Trigonal Co4Nb2O9 from first principles

The starting structure is Materials Project mp-31513.

Method
VASP relaxed the atoms and the lattice in PBE+U, with PBE PAW potentials (O, Co, Nb_pv), a 520 eV cutoff, Gaussian smearing of 0.05 eV, U = 3.32 eV on Co d and 5×5×2 k-points along the computed cell's own vectors. r2SCAN was run once at that geometry, with no U, from the same starting spins. The spins are collinear and spin–orbit coupling is left out, so no moment has an orbital part. An atom's moment is the part within a sphere round it, so the atoms' moments needn't add up to the cell's. In a test, such moments on V to Ni lay typically 0.2 to 0.4 μB from measured ordered moments. In a test, a search of spin orders like the one below ended with antiparallel spins for three in four known antiferromagnets, and with parallel ones for seven in eight ferromagnets.

Computing times, on virtual CPUs of a shared Intel Xeon server
Method | k-points | Work | Runs | Total CPU time
PBE+U (VASP) | 5×5×2 | 1 cell of 30 atoms, relaxed | 6 | 5.9 h
r2SCAN (VASP) | 5×5×2 | 1 cell of 30 atoms, fixed geometry | 1 | 98 min
A total includes any relaxation, mostly from another method's geometry, and further runs for band edges, spin states, other properties or references, whose cells and meshes can differ.

The PBE+U formation energy is against the pure elements, each relaxed by the same method but with no U on Co. It includes the fitted corrections of Wang et al. (2021) that the Materials Project uses: −0.687 eV for each O and −1.638 eV for each Co. In a test on known compounds, such values lay typically 0.05 eV per atom from measured enthalpies, and over 0.18 in one case of ten. It doesn't show whether the crystal is stable against other compounds.

Structure
The crystal is trigonal (P-3c1). Its 30-atom cell in JSON:
{"lattice_angstrom": [[4.5186, -2.6089, 0.0228], [4.5186, 2.6089, 0.0228], [-0.0721, 0.0, 14.2692]], "species": ["O", "O", "O", "O", "O", "O", "O", "O", "O", "O", "O", "O", "O", "O", "O", "O", "O", "O", "Co", "Co", "Co", "Co", "Co", "Co", "Co", "Co", "Nb", "Nb", "Nb", "Nb"], "fractional": [[0.0, 0.2906, 0.75], [0.7094, 0.0, 0.75], [0.2906, 0.7094, 0.75], [0.0, 0.7094, 0.25], [0.2906, 0.0, 0.25], [0.7094, 0.2906, 0.25], [0.3223, 0.6559, 0.0836], [0.0218, 0.3223, 0.0836], [0.6559, 0.0218, 0.0836], [0.3441, 0.6777, 0.4164], [0.6777, 0.9782, 0.4164], [0.9782, 0.3441, 0.4164], [0.6777, 0.3441, 0.9164], [0.9782, 0.6777, 0.9164], [0.3441, 0.9782, 0.9164], [0.6559, 0.3223, 0.5836], [0.3223, 0.0218, 0.5836], [0.0218, 0.6559, 0.5836], [0.6667, 0.6667, 0.5146], [0.6667, 0.6667, 0.0146], [0.3333, 0.3333, 0.4854], [0.6667, 0.6667, 0.3051], [0.3333, 0.3333, 0.9854], [0.3333, 0.3333, 0.1949], [0.6667, 0.6667, 0.8051], [0.3333, 0.3333, 0.6949], [0.0, 0.0, 0.1413], [0.0, 0.0, 0.3587], [0.0, 0.0, 0.8587], [0.0, 0.0, 0.6413]]}

Spin moments in μB, in the same order of atoms:
PBE+U: 0.00 0.00 0.00 0.00 0.00 0.00 −0.02 −0.02 −0.02 0.02 0.02 0.02 0.02 0.02 0.02 −0.02 −0.02 −0.02 2.70 2.70 −2.70 2.69 −2.70 −2.69 2.69 −2.69 0.02 −0.02 −0.02 0.02
r2SCAN: 0.00 0.00 0.00 0.00 0.00 0.00 −0.02 −0.02 −0.02 0.02 0.02 0.02 0.02 0.02 0.02 −0.02 −0.02 −0.02 2.65 2.65 −2.65 2.64 −2.65 −2.64 2.64 −2.64 0.03 −0.03 −0.03 0.03

Results
Property | Method and value
Net spin moment of the 30-atom cell | PBE+U gives 0.00 μB, r2SCAN gives 0.00 μB
Formation energy | PBE+U gives −2.115 eV/atom
Volume | PBE+U gives 11.21 Å³ per atom

In PBE+U the state given has antiparallel spins that cancel, and a gap at the computed k-points. Its spins started with sizes of 4 μB on Co. The crystal was first relaxed from a start with parallel spins, and two other patterns of signs were then tried at that geometry. The lower lay 10 meV per atom of Co below the first state, so it was relaxed in its turn and is the one given. The first had parallel spins, with a net moment of 24.00 μB for this cell. An order that wasn't tried may lie lower. The relaxation kept the symmetry of the atoms and their starting spins. Any distortions of under 0.02 Å were then averaged out. The crystal started in the space group C2/c and ended in P-3c1. That change may belong to this one state at 0 K, and need not be seen in a sample.

Experiment
The measured lattice constant c is 14.1457 Å at 297 K (Crystallography Open Database entry 2208889, 2006; the middle of 6 reports), while PBE+U gives 14.269 Å. The measured lattice constant a is 5.1736 Å at 297 K (Crystallography Open Database entry 2208889, 2006; the middle of 5 reports), while PBE+U gives 5.218 Å. The measured ordered moment of Co is 2.32 μB at 5 K (Deng et al., 2018; the middle of 3 reports; it includes the orbital moment), while PBE+U gives 2.70 μB. The measured magnetic order is antiferromagnetic (Dhanasekhar et al., 2016; the middle of 4 reports).